Relaxed structures from a DFT study of interstitial Cr in ZrO2 (P42/nmc)

They can include metastable forms and reference structures, such as a clean host or a free molecule. Learned potentials proposed many of the starting structures, and made any amorphous part.

A periodic cell (CrO40Zr20, charge +4, atomic moments summing to 1.8 μB), relaxed in r2SCAN:
61
Lattice="3.6008 7.2017 -5.2272 3.6008 7.2017 5.2272 7.2017 -3.6008 -5.2272" pbc="T T T"
O 9.798 2.608 -7.943
O 8.096 4.549 -7.62
Zr 9.873 4.484 -6.518
Zr 6.308 4.559 -6.521
O 6.317 6.487 -5.654
O 6.298 2.701 -5.415
O 9.884 2.68 -5.406
O 9.878 6.326 -5.405
O 13.547 9.956 -5.338
O 8.125 0.901 -5.006
O 4.531 4.513 -5
O 8.045 4.495 -5.008
O 11.724 8.149 -5.03
O 8.005 8.111 -4.907
Cr 6.273 8.08 -4.389
Zr 4.618 2.656 -3.984
Zr 8.088 2.704 -3.966
Zr 11.715 6.344 -4
Zr 7.905 -0.799 -3.899
Zr 8.292 6.193 -3.88
Zr 11.69 9.886 -3.863
Zr 4.287 6.161 -3.803
Zr 8.285 9.999 -3.81
O 6.3 6.677 -3.164
O 6.279 9.482 -3.157
O 2.739 2.703 -3.018
O 6.23 -0.891 -2.8
O 6.374 2.664 -2.768
O 9.802 2.704 -2.764
O 9.97 6.238 -2.797
O 9.974 9.956 -2.722
O 4.587 0.921 -2.482
O 8.168 0.727 -2.388
O 4.541 4.546 -2.376
O 8.017 4.636 -2.391
O 11.685 8.016 -2.392
O 8.036 11.627 -2.383
O 4.396 8.026 -2.31
O 8.195 8.106 -2.34
Zr 2.701 0.885 -1.82
Zr 6.37 0.856 -1.367
Zr 9.821 4.509 -1.357
Zr 2.666 4.425 -1.287
Zr 6.289 8.081 -1.292
Zr 9.91 8.096 -1.29
Zr 6.262 4.354 -1.21
Zr 6.319 11.814 -1.207
O 2.599 2.487 -0.421
O 6.305 6.228 -0.407
O 6.285 9.935 -0.405
O 9.906 6.255 -0.183
O 6.231 2.605 -0.115
O 4.436 4.448 0.227
O 8.061 4.418 0.196
O 4.527 8.099 0.242
O 8.061 8.073 0.222
O 0.933 0.86 0.357
Zr 8.079 6.227 1.226
Zr 4.359 6.31 1.259
O 6.251 6.26 2.206
O 4.406 8.024 2.771

A periodic cell (CrO40Zr20, charge +4, atomic moments summing to 3.5 μB), relaxed in r2SCAN:
61
Lattice="3.6008 7.2017 -5.2272 3.6008 7.2017 5.2272 7.2017 -3.6008 -5.2272" pbc="T T T"
O 9.838 2.669 -7.967
O 8.035 4.544 -7.655
Zr 9.719 4.516 -6.516
Zr 6.239 4.569 -6.545
O 6.012 6.536 -5.661
O 6.314 2.719 -5.453
O 9.875 2.726 -5.413
O 9.915 6.306 -5.384
O 13.573 9.887 -5.41
O 8.128 0.971 -5.04
O 4.535 4.45 -5.045
O 7.997 4.593 -5.036
O 8.036 8.088 -4.971
O 11.724 8.133 -5.036
O 4.264 8.081 -4.4
Cr 6.164 8.087 -4.442
Zr 4.625 2.639 -4.005
Zr 8.083 2.782 -3.973
Zr 11.744 6.345 -4
Zr 7.941 -0.715 -3.908
Zr 4.345 6.083 -3.862
Zr 11.727 9.881 -3.893
Zr 8.316 6.284 -3.834
Zr 8.287 9.923 -3.842
O 6.29 6.646 -3.137
O 6.278 9.526 -3.135
O 2.769 2.691 -3.006
O 6.256 -0.959 -2.782
O 6.364 2.691 -2.805
O 9.808 2.687 -2.802
O 10.008 6.264 -2.787
O 9.982 9.933 -2.767
O 4.618 0.883 -2.52
O 8.12 0.775 -2.393
O 4.54 4.531 -2.387
O 8.069 4.619 -2.405
O 11.737 8.039 -2.426
O 8.248 8.093 -2.395
O 8.04 11.631 -2.43
O 4.463 8.045 -1.882
Zr 2.727 0.877 -1.85
Zr 6.337 0.848 -1.324
Zr 6.296 4.372 -1.262
Zr 2.685 4.462 -1.291
Zr 9.856 4.501 -1.312
Zr 6.45 8.062 -1.281
Zr 9.986 8.104 -1.31
Zr 6.29 11.763 -1.268
O 2.373 2.436 -0.437
O 6.363 6.195 -0.392
O 6.308 9.919 -0.387
O 6.259 2.64 -0.16
O 9.926 6.298 -0.207
O 4.364 4.397 0.201
O 8.139 4.409 0.181
O 8.098 8.067 0.189
O 4.614 8.064 0.297
Zr 8.116 6.211 1.211
Zr 4.356 6.239 1.272
O 6.269 6.263 2.201
O 4.417 8.016 2.784

A periodic cell (CrO40Zr20, charge +2), relaxed in r2SCAN:
61
Lattice="3.6008 7.2017 -5.2272 3.6008 7.2017 5.2272 7.2017 -3.6008 -5.2272" pbc="T T T"
O 9.87 2.708 -8.058
O 8.093 4.526 -7.597
Zr 9.922 4.496 -6.573
Zr 6.306 4.519 -6.505
O 6.28 2.69 -5.481
O 9.932 2.71 -5.482
O 9.884 6.304 -5.469
O 13.551 9.899 -5.466
O 6.311 6.358 -5.42
O 8.112 0.931 -5.019
O 4.519 4.469 -5.007
O 8.101 4.466 -5.02
O 11.694 8.128 -4.994
O 8.032 8.105 -4.945
Zr 7.999 -0.812 -3.933
Zr 4.54 2.669 -3.929
Zr 8.105 2.698 -3.944
Zr 4.412 6.196 -3.916
Zr 8.209 6.209 -3.936
Zr 11.737 6.337 -3.924
Cr 6.302 8.101 -3.925
Zr 11.703 9.902 -3.908
Zr 8.194 10.007 -3.917
O 6.331 2.712 -2.857
O 9.878 2.688 -2.856
O 6.309 6.37 -2.907
O 6.299 9.828 -2.903
O 6.272 -0.92 -2.844
O 2.72 2.685 -2.849
O 9.935 6.317 -2.843
O 9.937 9.894 -2.831
O 4.535 0.908 -2.394
O 8.1 0.854 -2.383
O 4.505 4.522 -2.382
O 8.11 4.546 -2.383
O 4.564 8.094 -2.439
O 8.046 8.107 -2.432
O 11.717 8.076 -2.369
O 8.103 11.68 -2.381
Zr 2.702 0.898 -1.428
Zr 6.318 0.893 -1.316
Zr 2.7 4.482 -1.275
Zr 6.296 4.488 -1.306
Zr 9.892 4.509 -1.317
Zr 9.887 8.106 -1.347
Zr 6.312 11.719 -1.307
Zr 6.304 8.104 -1.196
O 2.698 2.64 -0.19
O 6.258 2.704 -0.241
O 6.311 6.271 -0.231
O 9.925 6.3 -0.242
O 6.294 9.934 -0.229
O 4.487 4.53 0.221
O 8.113 4.475 0.233
O 4.516 8.119 0.223
O 8.088 8.085 0.226
O 0.975 0.894 0.277
Zr 4.466 6.332 1.296
Zr 8.071 6.264 1.305
O 6.285 6.315 2.376
O 4.472 8.094 2.83

A periodic cell (CrO40Zr20, charge +2, atomic moments summing to 1.8 μB), relaxed in r2SCAN:
61
Lattice="3.6008 7.2017 -5.2272 3.6008 7.2017 5.2272 7.2017 -3.6008 -5.2272" pbc="T T T"
O 9.912 2.771 -8.106
O 8.1 4.498 -7.636
Zr 9.958 4.499 -6.581
Zr 6.314 4.481 -6.545
O 6.326 6.247 -5.558
O 6.259 2.684 -5.5
O 9.95 2.715 -5.5
O 9.87 6.323 -5.489
O 13.589 9.911 -5.506
O 8.067 0.958 -5.077
O 4.506 4.443 -5.063
O 8.14 4.441 -5.076
O 11.687 8.149 -5.026
O 7.866 8.109 -4.807
Zr 8.047 -0.771 -3.991
Zr 8.103 2.699 -3.976
Zr 4.441 6.158 -3.986
Zr 8.161 6.17 -3.992
Zr 8.166 10.043 -3.985
Zr 4.53 2.704 -3.89
Zr 11.7 6.396 -3.889
Zr 11.704 9.9 -3.913
Cr 6.305 8.102 -3.527
O 6.298 6.173 -3.002
O 6.309 10.03 -3.003
O 6.331 -0.982 -2.863
O 2.694 2.622 -2.899
O 6.335 2.741 -2.88
O 9.872 2.659 -2.879
O 9.877 6.383 -2.863
O 9.897 9.829 -2.879
O 8.091 0.897 -2.427
O 4.469 4.465 -2.432
O 8.118 4.504 -2.427
O 11.71 8.105 -2.41
O 8.139 11.739 -2.433
O 4.565 0.911 -2.286
O 4.72 8.098 -2.284
O 7.887 8.107 -2.283
Zr 2.704 0.901 -1.371
Zr 6.277 4.473 -1.367
Zr 9.85 8.102 -1.354
Zr 6.331 11.73 -1.367
Zr 6.374 0.895 -1.338
Zr 2.692 4.52 -1.318
Zr 9.835 4.504 -1.337
Zr 6.303 8.101 -0.878
O 6.222 2.69 -0.278
O 2.683 2.754 -0.332
O 9.941 6.278 -0.262
O 6.331 6.215 -0.199
O 6.277 9.987 -0.2
O 8.12 4.452 0.202
O 4.5 4.558 0.164
O 4.495 8.132 0.339
O 8.111 8.07 0.339
O 1.141 0.891 0.42
Zr 8.109 6.204 1.339
Zr 4.477 6.295 1.338
O 6.312 6.378 2.33
O 4.442 8.092 2.943

A periodic cell (CrO40Zr20, charge +2, atomic moments summing to 3.5 μB), relaxed in r2SCAN:
61
Lattice="3.6008 7.2017 -5.2272 3.6008 7.2017 5.2272 7.2017 -3.6008 -5.2272" pbc="T T T"
O 9.91 2.757 -8.112
O 8.108 4.499 -7.649
Zr 6.328 4.47 -6.552
Zr 9.97 4.493 -6.588
O 6.255 2.684 -5.503
O 9.952 2.715 -5.501
O 6.32 6.228 -5.546
O 9.852 6.321 -5.491
O 13.609 9.927 -5.496
O 8.061 0.973 -5.087
O 4.483 4.42 -5.078
O 8.145 4.422 -5.089
O 11.703 8.149 -5.042
O 4.775 8.099 -4.782
O 7.851 8.103 -4.789
Zr 8.04 -0.72 -3.991
Zr 8.102 2.698 -3.952
Zr 4.436 6.108 -3.99
Zr 8.168 6.117 -3.997
Zr 8.171 10.096 -3.994
Zr 4.52 2.687 -3.883
Zr 11.7 6.398 -3.892
Zr 11.704 9.902 -3.929
Cr 6.315 8.102 -3.565
O 6.299 6.037 -2.957
O 6.306 10.166 -2.957
O 6.337 -0.976 -2.869
O 2.68 2.609 -2.888
O 9.882 2.643 -2.877
O 6.323 2.756 -2.878
O 9.868 6.378 -2.87
O 9.897 9.841 -2.884
O 8.057 0.922 -2.44
O 4.436 4.451 -2.444
O 8.149 4.479 -2.445
O 11.7 8.103 -2.419
O 8.17 11.752 -2.444
O 4.559 0.922 -2.283
O 4.713 8.089 -2.266
O 7.888 8.115 -2.271
Zr 2.704 0.901 -1.356
Zr 6.276 4.502 -1.383
Zr 9.837 8.106 -1.36
Zr 6.33 11.702 -1.381
Zr 6.356 0.907 -1.33
Zr 2.678 4.53 -1.325
Zr 9.847 4.493 -1.333
Zr 6.3 8.102 -0.889
O 6.206 2.679 -0.269
O 2.696 2.773 -0.319
O 9.962 6.276 -0.263
O 6.341 6.231 -0.186
O 6.267 9.972 -0.185
O 4.523 4.583 0.148
O 8.104 4.453 0.183
O 4.482 8.137 0.345
O 8.125 8.064 0.338
Zr 8.107 6.204 1.334
Zr 4.485 6.312 1.346
O 6.324 6.391 2.34
O 4.447 8.081 2.953

A periodic cell (CrO40Zr20), relaxed in r2SCAN:
61
Lattice="3.6008 7.2017 -5.2272 3.6008 7.2017 5.2272 7.2017 -3.6008 -5.2272" pbc="T T T"
O 9.9 2.733 -8.12
O 8.112 4.509 -7.634
Zr 6.324 4.461 -6.554
Zr 9.96 4.512 -6.581
O 6.309 6.237 -5.568
O 6.276 2.675 -5.519
O 9.933 2.726 -5.519
O 9.867 6.322 -5.5
O 13.574 9.909 -5.517
O 8.102 0.95 -5.055
O 4.517 4.448 -5.062
O 8.104 4.448 -5.058
O 11.676 8.138 -5.007
O 7.909 8.101 -4.836
Zr 8.105 -0.815 -3.979
Zr 8.104 2.702 -3.97
Zr 4.492 6.217 -3.988
Zr 8.107 6.215 -3.982
Zr 8.112 9.99 -3.99
Zr 4.499 2.709 -3.908
Zr 11.694 6.365 -3.899
Zr 11.7 9.903 -3.922
Cr 6.304 8.095 -3.411
O 6.329 -0.941 -2.872
O 2.681 2.619 -2.896
O 6.314 2.738 -2.908
O 9.895 2.66 -2.908
O 6.296 6.126 -2.924
O 9.882 6.336 -2.871
O 9.903 9.864 -2.892
O 6.312 10.061 -2.911
O 8.086 0.935 -2.398
O 4.455 4.445 -2.426
O 8.125 4.463 -2.4
O 11.698 8.091 -2.404
O 8.152 11.757 -2.426
O 4.546 0.918 -2.28
O 4.618 8.087 -2.299
O 7.988 8.099 -2.297
Zr 6.266 4.489 -1.368
Zr 9.847 8.089 -1.354
Zr 6.344 11.72 -1.369
Zr 2.704 0.901 -1.315
Zr 6.355 0.9 -1.334
Zr 2.684 4.543 -1.327
Zr 9.855 4.502 -1.336
Zr 6.303 8.107 -1.004
O 6.235 2.695 -0.291
O 2.702 2.768 -0.333
O 9.94 6.28 -0.271
O 6.33 6.227 -0.215
O 6.277 9.985 -0.206
O 8.126 4.464 0.217
O 4.492 4.556 0.166
O 4.47 8.128 0.332
O 8.135 8.079 0.334
O 1.099 0.902 0.39
Zr 8.117 6.238 1.327
Zr 4.507 6.295 1.317
O 6.326 6.379 2.324
O 4.463 8.079 2.948

A periodic cell (CrO40Zr20, atomic moments summing to 1.8 μB), relaxed in r2SCAN:
61
Lattice="3.6008 7.2017 -5.2272 3.6008 7.2017 5.2272 7.2017 -3.6008 -5.2272" pbc="T T T"
O 9.89 2.739 -8.095
O 8.103 4.513 -7.611
Zr 9.954 4.503 -6.584
Zr 6.329 4.476 -6.527
O 6.276 2.68 -5.502
O 9.934 2.721 -5.503
O 6.303 6.256 -5.523
O 9.877 6.308 -5.488
O 13.549 9.914 -5.487
O 8.101 0.946 -5.021
O 4.493 4.451 -5.034
O 8.107 4.452 -5.024
O 11.701 8.121 -4.989
O 7.974 8.097 -4.925
Zr 4.469 6.207 -3.953
Zr 8.14 9.998 -3.953
Zr 8.073 -0.807 -3.943
Zr 4.503 2.688 -3.907
Zr 8.104 2.7 -3.929
Zr 8.132 6.206 -3.945
Zr 11.703 6.341 -3.908
Zr 11.704 9.902 -3.927
Cr 6.306 8.106 -3.686
O 6.305 -0.947 -2.858
O 2.681 2.621 -2.886
O 9.902 2.639 -2.89
O 6.305 2.758 -2.889
O 6.299 6.069 -2.878
O 9.901 6.346 -2.858
O 9.918 9.86 -2.866
O 6.307 10.122 -2.873
O 4.547 0.924 -2.351
O 8.05 0.939 -2.371
O 4.436 4.446 -2.399
O 8.16 4.46 -2.373
O 4.615 8.092 -2.386
O 7.991 8.105 -2.386
O 11.707 8.088 -2.382
O 8.171 11.755 -2.4
Zr 6.276 4.51 -1.352
Zr 9.854 8.099 -1.358
Zr 6.333 11.697 -1.353
Zr 2.702 0.899 -1.342
Zr 6.312 0.906 -1.304
Zr 2.679 4.524 -1.298
Zr 9.896 4.496 -1.306
Zr 6.303 8.106 -1.109
O 2.709 2.744 -0.291
O 6.261 2.69 -0.259
O 9.934 6.294 -0.26
O 6.323 6.269 -0.219
O 6.285 9.939 -0.215
O 8.105 4.482 0.237
O 4.514 4.551 0.193
O 1.036 0.904 0.303
O 4.484 8.121 0.266
O 8.123 8.083 0.265
Zr 4.503 6.314 1.319
Zr 8.104 6.262 1.318
O 6.324 6.377 2.338
O 4.46 8.075 2.876

A periodic cell (CrO40Zr20, charge +6), relaxed in r2SCAN:
61
Lattice="3.6008 7.2017 -5.2272 3.6008 7.2017 5.2272 7.2017 -3.6008 -5.2272" pbc="T T T"
O 9.802 2.642 -7.95
O 8.13 4.568 -7.676
Zr 9.929 4.47 -6.564
Zr 6.334 4.524 -6.514
O 6.491 6.345 -5.531
O 6.235 2.722 -5.402
O 9.974 2.675 -5.405
O 9.852 6.356 -5.449
O 13.631 10.044 -5.331
O 8.046 1.001 -5.129
O 8.161 4.392 -5.131
O 11.766 8.182 -5.1
O 4.512 4.524 -5.017
O 4.828 8.032 -4.78
O 7.785 8.168 -4.774
Zr 7.921 -0.678 -4.059
Zr 8.285 6.071 -4.064
Zr 4.598 2.659 -3.931
Zr 8.104 2.697 -3.95
Zr 11.743 6.396 -3.919
Cr 6.305 8.104 -3.926
Zr 11.704 9.902 -3.902
Zr 4.279 6.12 -3.793
Zr 8.332 10.085 -3.792
O 6.373 6.625 -3.074
O 6.235 9.58 -3.073
O 2.749 2.683 -2.904
O 6.324 -0.903 -2.837
O 6.386 2.639 -2.75
O 9.822 2.761 -2.751
O 9.878 6.309 -2.836
O 10.009 9.959 -2.722
O 8.248 0.773 -2.521
O 7.96 4.626 -2.521
O 4.562 4.554 -2.404
O 11.682 8.033 -2.447
O 8.047 11.65 -2.404
O 4.578 0.897 -2.341
O 4.549 7.923 -2.324
O 8.055 8.291 -2.319
Zr 2.701 0.899 -1.589
Zr 6.466 0.842 -1.446
Zr 9.742 4.557 -1.448
Zr 2.674 4.475 -1.287
Zr 9.88 8.131 -1.339
Zr 6.247 4.339 -1.176
Zr 6.361 11.863 -1.177
Zr 6.302 8.102 -1.031
O 2.526 2.653 -0.3
O 6.298 6.226 -0.283
O 6.311 9.978 -0.278
O 9.957 6.244 -0.221
O 6.178 2.557 -0.105
O 8.043 4.418 0.125
O 4.498 4.478 0.211
O 4.521 8.149 0.282
O 8.085 8.051 0.284
Zr 8.06 6.201 1.307
Zr 4.406 6.341 1.296
O 6.254 6.319 2.322
O 4.427 8.11 2.884

A periodic cell (CrO40Zr20, charge +1, atomic moments summing to 0.9 μB), relaxed in r2SCAN:
61
Lattice="3.6008 7.2017 -5.2272 3.6008 7.2017 5.2272 7.2017 -3.6008 -5.2272" pbc="T T T"
O 9.893 2.735 -8.103
O 8.108 4.512 -7.625
Zr 9.949 4.504 -6.574
Zr 6.322 4.484 -6.54
O 6.279 2.682 -5.507
O 9.931 2.718 -5.507
O 6.312 6.255 -5.541
O 9.863 6.322 -5.489
O 13.578 9.907 -5.5
O 8.094 0.943 -5.042
O 4.507 4.449 -5.04
O 8.115 4.455 -5.043
O 11.686 8.138 -5.009
O 7.916 8.104 -4.852
Zr 8.05 -0.803 -3.965
Zr 8.104 2.7 -3.963
Zr 4.448 6.192 -3.968
Zr 8.158 6.202 -3.967
Zr 8.157 10.012 -3.969
Zr 4.514 2.689 -3.904
Zr 11.711 6.364 -3.904
Zr 11.703 9.902 -3.917
Cr 6.304 8.099 -3.526
O 6.3 6.169 -2.958
O 6.307 10.026 -2.952
O 6.309 -0.933 -2.86
O 2.691 2.639 -2.892
O 6.322 2.733 -2.889
O 9.887 2.667 -2.888
O 9.899 6.332 -2.86
O 9.913 9.864 -2.876
O 8.086 0.91 -2.399
O 4.468 4.466 -2.412
O 8.124 4.49 -2.4
O 11.702 8.09 -2.396
O 8.139 11.736 -2.413
O 4.544 0.925 -2.308
O 4.618 8.094 -2.336
O 7.988 8.102 -2.335
Zr 6.276 4.488 -1.355
Zr 6.334 11.719 -1.355
Zr 2.703 0.9 -1.332
Zr 6.346 0.901 -1.334
Zr 2.685 4.518 -1.312
Zr 9.864 4.5 -1.335
Zr 9.859 8.098 -1.347
Zr 6.303 8.104 -1.045
O 2.699 2.746 -0.311
O 6.231 2.696 -0.274
O 9.946 6.28 -0.261
O 6.327 6.242 -0.225
O 6.28 9.965 -0.222
O 8.119 4.464 0.217
O 4.5 4.553 0.188
O 4.482 8.128 0.302
O 8.123 8.076 0.302
O 1.091 0.897 0.374
Zr 8.098 6.238 1.322
Zr 4.493 6.313 1.322
O 6.316 6.36 2.333
O 4.464 8.076 2.92

A periodic cell (CrO40Zr20, charge +1, atomic moments summing to 2.7 μB), relaxed in r2SCAN:
61
Lattice="3.6008 7.2017 -5.2272 3.6008 7.2017 5.2272 7.2017 -3.6008 -5.2272" pbc="T T T"
O 9.862 2.705 -8.084
O 8.078 4.506 -7.627
Zr 9.886 4.471 -6.567
Zr 6.308 4.515 -6.52
O 6.355 6.336 -5.554
O 6.269 2.674 -5.511
O 9.93 2.713 -5.477
O 9.937 6.242 -5.46
O 13.552 9.884 -5.49
O 8.129 0.929 -5.016
O 8.073 4.448 -5.036
O 4.542 4.478 -5.044
O 8.235 8.095 -4.956
O 11.648 8.126 -4.981
Zr 8.186 6.207 -3.973
Zr 8.183 9.994 -3.994
Zr 8.006 -0.786 -3.916
Zr 4.531 2.705 -3.931
Zr 8.106 2.691 -3.942
Zr 4.406 6.192 -3.938
Zr 11.695 6.364 -3.888
Zr 11.685 9.906 -3.93
Cr 6.346 8.099 -3.674
O 6.291 6.182 -3.001
O 6.295 10.009 -2.988
O 2.701 2.664 -2.907
O 9.889 2.658 -2.872
O 6.315 2.759 -2.897
O 9.909 9.839 -2.87
O 6.273 -0.918 -2.827
O 9.898 6.346 -2.831
O 4.544 0.931 -2.383
O 8.067 0.911 -2.369
O 4.462 4.478 -2.415
O 8.144 4.499 -2.388
O 7.94 8.098 -2.383
O 11.696 8.073 -2.363
O 8.137 11.723 -2.416
O 4.529 8.077 -2.226
Zr 2.716 0.906 -1.434
Zr 6.286 4.499 -1.398
Zr 9.833 8.109 -1.372
Zr 6.316 11.723 -1.382
Zr 6.289 0.879 -1.256
Zr 2.683 4.487 -1.294
Zr 9.869 4.516 -1.279
Zr 6.251 8.108 -1.026
O 2.753 2.669 -0.319
O 6.31 2.759 -0.284
O 6.341 6.238 -0.252
O 9.923 6.323 -0.235
O 6.282 9.976 -0.244
O 4.485 4.544 0.173
O 8.178 4.486 0.238
O 8.074 8.093 0.258
O 0.994 0.907 0.426
O 4.582 8.103 0.375
Zr 4.475 6.275 1.318
Zr 8.098 6.26 1.306
O 6.305 6.35 2.319
O 4.461 8.098 2.948

A periodic cell (CrO40Zr20, charge +3, atomic moments summing to 2.7 μB), relaxed in r2SCAN:
61
Lattice="3.6008 7.2017 -5.2272 3.6008 7.2017 5.2272 7.2017 -3.6008 -5.2272" pbc="T T T"
O 9.805 2.624 -7.957
O 8.081 4.544 -7.594
Zr 9.86 4.478 -6.511
Zr 6.299 4.556 -6.52
O 6.302 6.527 -5.704
O 6.305 2.698 -5.425
O 9.875 2.675 -5.421
O 9.906 6.28 -5.4
O 13.507 9.904 -5.368
O 8.143 0.875 -4.975
O 4.558 4.532 -4.995
O 8.029 4.507 -4.975
O 11.682 8.131 -4.998
O 8.173 8.091 -4.849
Cr 6.278 8.083 -4.513
Zr 4.625 2.684 -3.989
Zr 11.691 6.321 -4.001
Zr 7.902 -0.84 -3.853
Zr 8.09 2.693 -3.947
Zr 11.692 9.885 -3.871
Zr 4.299 6.205 -3.818
Zr 8.285 6.22 -3.844
Zr 8.278 9.957 -3.82
O 6.294 6.642 -3.193
O 6.284 9.523 -3.191
O 2.735 2.711 -3.053
O 6.212 -0.904 -2.774
O 6.364 2.689 -2.789
O 9.817 2.681 -2.786
O 9.976 6.265 -2.772
O 9.973 9.94 -2.733
O 4.602 0.933 -2.476
O 8.127 0.749 -2.352
O 4.531 4.546 -2.368
O 8.056 4.618 -2.352
O 11.701 8.023 -2.367
O 8.049 11.626 -2.372
O 4.399 8.054 -2.287
O 8.186 8.103 -2.299
Zr 2.696 0.885 -1.896
Zr 6.327 0.858 -1.291
Zr 2.678 4.419 -1.29
Zr 9.862 4.509 -1.287
Zr 6.29 8.083 -1.33
Zr 9.925 8.096 -1.283
Zr 6.281 4.379 -1.248
Zr 6.301 11.789 -1.246
O 2.635 2.442 -0.475
O 6.304 6.23 -0.428
O 6.275 9.935 -0.429
O 9.876 6.294 -0.175
O 6.273 2.661 -0.142
O 4.41 4.429 0.234
O 8.099 4.436 0.229
O 8.039 8.092 0.244
O 4.541 8.077 0.253
O 0.78 0.877 0.398
Zr 8.097 6.246 1.225
Zr 4.356 6.281 1.243
O 6.25 6.255 2.174
O 4.387 8.032 2.761

A periodic cell (CrO40Zr20, charge +5, atomic moments summing to 0.9 μB), relaxed in r2SCAN:
61
Lattice="3.6008 7.2017 -5.2272 3.6008 7.2017 5.2272 7.2017 -3.6008 -5.2272" pbc="T T T"
O 9.787 2.599 -7.916
O 8.104 4.558 -7.631
Zr 9.875 4.493 -6.51
Zr 6.319 4.551 -6.513
O 6.344 6.504 -5.679
O 6.298 2.692 -5.398
O 9.884 2.687 -5.393
O 9.851 6.356 -5.386
O 13.588 9.991 -5.303
O 8.129 0.898 -5.016
O 4.546 4.522 -4.998
O 8.042 4.494 -5.015
O 11.748 8.166 -5.05
O 7.933 8.122 -4.897
Cr 6.276 8.078 -4.416
Zr 4.625 2.645 -3.988
Zr 8.091 2.699 -3.972
Zr 11.713 6.357 -4.001
Zr 7.894 -0.78 -3.891
Zr 8.302 6.17 -3.873
Zr 11.69 9.886 -3.851
Zr 4.274 6.136 -3.762
Zr 8.301 10.025 -3.767
O 6.304 6.728 -3.201
O 6.273 9.43 -3.196
O 2.739 2.707 -3.032
O 6.235 -0.883 -2.787
O 9.962 6.239 -2.783
O 6.391 2.659 -2.744
O 9.79 2.712 -2.742
O 9.988 9.965 -2.693
O 4.595 0.928 -2.482
O 8.194 0.709 -2.407
O 4.544 4.546 -2.379
O 7.994 4.658 -2.405
O 11.678 8.01 -2.404
O 8.035 11.624 -2.385
O 4.388 8.017 -2.321
O 8.199 8.122 -2.346
Zr 2.696 0.884 -1.87
Zr 6.395 0.859 -1.388
Zr 9.798 4.505 -1.38
Zr 2.657 4.428 -1.28
Zr 6.287 8.081 -1.279
Zr 9.908 8.084 -1.285
Zr 6.245 4.334 -1.184
Zr 6.338 11.836 -1.184
O 2.578 2.468 -0.446
O 6.275 6.226 -0.42
O 6.305 9.939 -0.422
O 9.932 6.223 -0.163
O 6.19 2.572 -0.08
O 4.421 4.437 0.229
O 8.036 4.401 0.178
O 4.52 8.117 0.231
O 8.064 8.054 0.217
O 1.013 0.847 0.359
Zr 8.079 6.212 1.226
Zr 4.355 6.319 1.248
O 6.248 6.259 2.192
O 4.396 8.027 2.76

A periodic cell (CrO40Zr20, charge +5, atomic moments summing to 2.7 μB), relaxed in r2SCAN:
61
Lattice="3.6008 7.2017 -5.2272 3.6008 7.2017 5.2272 7.2017 -3.6008 -5.2272" pbc="T T T"
O 9.857 2.673 -7.974
O 8.053 4.548 -7.666
Zr 9.735 4.529 -6.508
Zr 6.249 4.565 -6.549
O 5.989 6.511 -5.61
O 6.308 2.718 -5.443
O 9.878 2.727 -5.408
O 9.872 6.358 -5.382
O 13.598 9.91 -5.401
O 8.121 0.995 -5.082
O 4.516 4.422 -5.062
O 7.999 4.592 -5.054
O 11.746 8.147 -5.071
O 7.855 8.096 -5.003
O 4.368 8.076 -4.455
Cr 6.154 8.095 -4.344
Zr 7.937 -0.676 -3.968
Zr 4.63 2.62 -3.989
Zr 8.086 2.79 -3.99
Zr 11.768 6.37 -3.996
Zr 4.349 6.037 -3.885
Zr 11.741 9.88 -3.888
Zr 8.324 6.264 -3.842
Zr 8.303 9.956 -3.833
O 6.28 6.696 -3.114
O 6.267 9.478 -3.118
O 2.777 2.685 -2.973
O 6.289 -0.971 -2.803
O 6.38 2.666 -2.787
O 9.8 2.715 -2.791
O 10.009 6.248 -2.795
O 9.99 9.955 -2.758
O 4.618 0.858 -2.515
O 11.736 8.046 -2.455
O 8.162 0.768 -2.442
O 4.56 4.524 -2.407
O 8.031 4.647 -2.432
O 8.255 8.099 -2.427
O 8.025 11.618 -2.45
Zr 2.735 0.871 -1.805
O 4.476 8.034 -1.83
Zr 6.389 0.845 -1.391
Zr 9.832 4.499 -1.363
Zr 2.691 4.479 -1.304
Zr 9.981 8.108 -1.322
Zr 6.278 4.348 -1.228
Zr 6.462 8.057 -1.244
Zr 6.303 11.776 -1.247
O 2.347 2.461 -0.394
O 6.348 6.19 -0.361
O 6.299 9.913 -0.368
O 9.934 6.282 -0.214
O 6.211 2.585 -0.14
O 4.381 4.405 0.184
O 8.113 4.391 0.155
O 8.114 8.054 0.184
O 4.574 8.083 0.314
Zr 8.109 6.191 1.222
Zr 4.361 6.256 1.283
O 6.27 6.255 2.237
O 4.434 8.012 2.798
